Crystal record: CdIn3Ga8 (P-4m2)

CdIn3Ga8 was built from InGa2 (Fd-3m) by replacing 25% of the In by Cd in an ordered pattern.

Method
r2SCAN: meta-GGA DFT, gave the structure
PBEsol: plane-wave DFT, relaxed for itself
PET-OMat-S: machine-learned potential, relaxed for itself

Computing times, on virtual CPUs of a shared Intel Xeon server
Method | k-points | One run
r2SCAN | 8×8×6 | 3.7 min on 2 CPUs
PBEsol | 8×8×6 | 3.2 min on 1 CPU
PET-OMat-S | n/a | under 1 s on 1 CPU
One run is the wall time to compute the 12-atom cell from scratch, at fixed geometry with those k-points, plus any analysis of its bands, orbitals and charges, which differs between methods.

The density of states is a broadened average over interpolated bands, and can be 20% or more from the value at the Fermi level itself. The k-mesh alone changes the proportions of a cell here by 25.7%, so axial ratios and single lattice constants are uncertain by about that much.

Structure
The crystal is tetragonal (P-4m2). Its primitive cell in extended XYZ format, in Å:
12
Lattice="-3.8769 -3.8769 0 -3.8769 3.8769 0 0 0 -8.319" pbc="T T T"
Ga -2.904 -2.904 -7.294
Ga -2.916 0.96 -3.096
Ga -2.904 -0.972 -5.185
Ga -2.916 2.916 -1.064
Ga -0.972 -0.972 -7.294
Ga -4.837 -0.96 -3.096
Ga -4.849 0.972 -5.185
Ga -0.96 0.96 -1.064
Cd -1.938 -1.938 -2.08
In -1.938 1.938 -6.239
In 0 0 -4.122
In -3.877 0 -0.037

Properties
Formation energy (eV/atom): r2SCAN gives 0.143, PBEsol gives 0.062, PET-OMat-S gives 0.031
Volume per atom (Å³): r2SCAN gives 20.84, PBEsol gives 20.49, PET-OMat-S gives 22.09
Density of states within 0.4 eV of E_F (states/eV per atom): r2SCAN gives 0.39, PBEsol gives 0.41

It has no band gap in r2SCAN.

Stability
At 0 K, r2SCAN finds it unstable, with imaginary vibration at the zone centre (down to 39i cm⁻¹). In r2SCAN it is unstable against its elements.